TaNb5Si2 (P-4m2)

This crystal was derived from Nb3Si (Pm-3n) by replacing 16.7% of the Nb by Ta in an ordered pattern.

Structure relaxed by r2SCAN in a DFT program. Relaxed separately: the hybrid HSE06, PBEsol and the machine-learned potential PET-MAD-S 1.6.

Computing times, on virtual CPUs of a shared AMD EPYC server
Method | k-points | One run
r2SCAN | 8×8×8 | 61 s on 1 CPU
PBEsol | 8×8×8 | 42 s on 1 CPU
r2SCAN+D3(BJ)-ATM+SOC | 8×8×8 | 77 s on 2 CPUs
HSE06 | 7×7×7 | 53 s on 6 CPUs
PET-MAD-S 1.6 | n/a | under 1 s on 1 CPU
One run is the wall time to compute the 8-atom cell from scratch, at fixed geometry with those k-points, plus any analysis of its bands, orbitals and charges, which differs between methods.

HSE06 tends to make a metal's bands too wide and its moments too large, so a GGA is often nearer to measurement. The density of states is a broadened average over interpolated bands, and can be 20% or more from the value at the Fermi level itself.

The crystal is tetragonal (P-4m2). Its primitive cell in JSON:
{"lattice_angstrom": [[5.1442, 0.0, 0.0], [0.0, 5.0767, 0.0], [0.0, 0.0, 5.0767]], "species": ["Si", "Si", "Ta", "Nb", "Nb", "Nb", "Nb", "Nb"], "fractional": [[0.0006, 0.0, 0.0], [0.4994, 0.5, 0.5], [0.25, 0.0, 0.5], [0.75, 0.0, 0.5], [0.4995, 0.7541, 0.0], [0.4995, 0.2459, 0.0], [0.0005, 0.5, 0.7459], [0.0005, 0.5, 0.2541]]}

At 0 K, r2SCAN finds it unstable, with imaginary vibration at the zone centre (down to 29i cm⁻¹), though HSE06 finds no imaginary vibration at the zone centre.

Property | r2SCAN | HSE06 | PBEsol | PET-MAD-S 1.6
Formation energy (eV/atom) | −0.393 | −0.436 | −0.403 | −0.391
Volume per atom (Å³) | 16.57 | 16.44 | 16.22 | 16.69
Bulk modulus (GPa) | n/a | 199 | 198 | 137
Density of states within 0.4 eV of E_F (states/eV per atom) | 0.99 | 0.70 | 1.05 | n/a
Shear modulus (GPa) | n/a | 94 | n/a | 68
Debye temperature from elasticity (K) | n/a | 426 | n/a | 362

It has no band gap in r2SCAN, and the states at the Fermi level are mainly Nb d. It has none in HSE06 either.